Sr2Al2Sn3 (C2/m)

Sr2Al2Sn3 was built from Sr2In2Sn3 (C2/m) by replacing In by Al.

Structure relaxed by r2SCAN in the program VASP. Relaxed separately: PBEsol (VASP) and the machine-learned potential SevenNet-l3i5.

Computing times, on virtual CPUs of a shared Intel Xeon server
Method | k-points | One run
r2SCAN (VASP) | 9×9×5 | not given
r2SCAN (GPAW) | 9×9×5 | 7.2 min on 8 CPUs
PBEsol (VASP) | 9×9×5 | not given
rMS-RPBEl (VASP) | 9×9×5 | not given
SevenNet-l3i5 | n/a | under 1 s on 1 CPU
One run is the wall time to compute the 7-atom cell from scratch, at fixed geometry with those k-points, plus any analysis of its bands, orbitals and charges, which differs between methods.

The density of states is a broadened average over interpolated bands, and can be 20% or more from the value at the Fermi level itself. The k-mesh alone can make changes of about 3% in the density of states, so its trend here is hardly resolved.

data_Sr2Al2Sn3
_symmetry_space_group_name_H-M 'C2/m'
_symmetry_Int_Tables_number 12
_cell_length_a 11.861
_cell_length_b 4.472
_cell_length_c 7.749
_cell_angle_alpha 90
_cell_angle_beta 108.83
_cell_angle_gamma 90
loop_
_atom_site_label
_atom_site_fract_x
_atom_site_fract_y
_atom_site_fract_z
Sr1 0.359 0 0.2112
Al1 0.6565 0 0.2512
Sn1 0 0 0
Sn2 0.1104 0 0.4419

Property | r2SCAN | PBEsol | SevenNet-l3i5
Formation energy (eV/atom) | −0.363 | −0.386 | −0.339
Volume per atom (Å³) | 27.79 | 26.86 | 28.13
Bulk modulus (GPa) | n/a | n/a | 36
Density of states within 0.4 eV of E_F (states/eV per atom) | 0.39 | 0.42 | n/a

It has no band gap in r2SCAN.

At 0 K, SevenNet-l3i5 finds it unstable, with imaginary vibration at the zone centre (down to 30i cm⁻¹).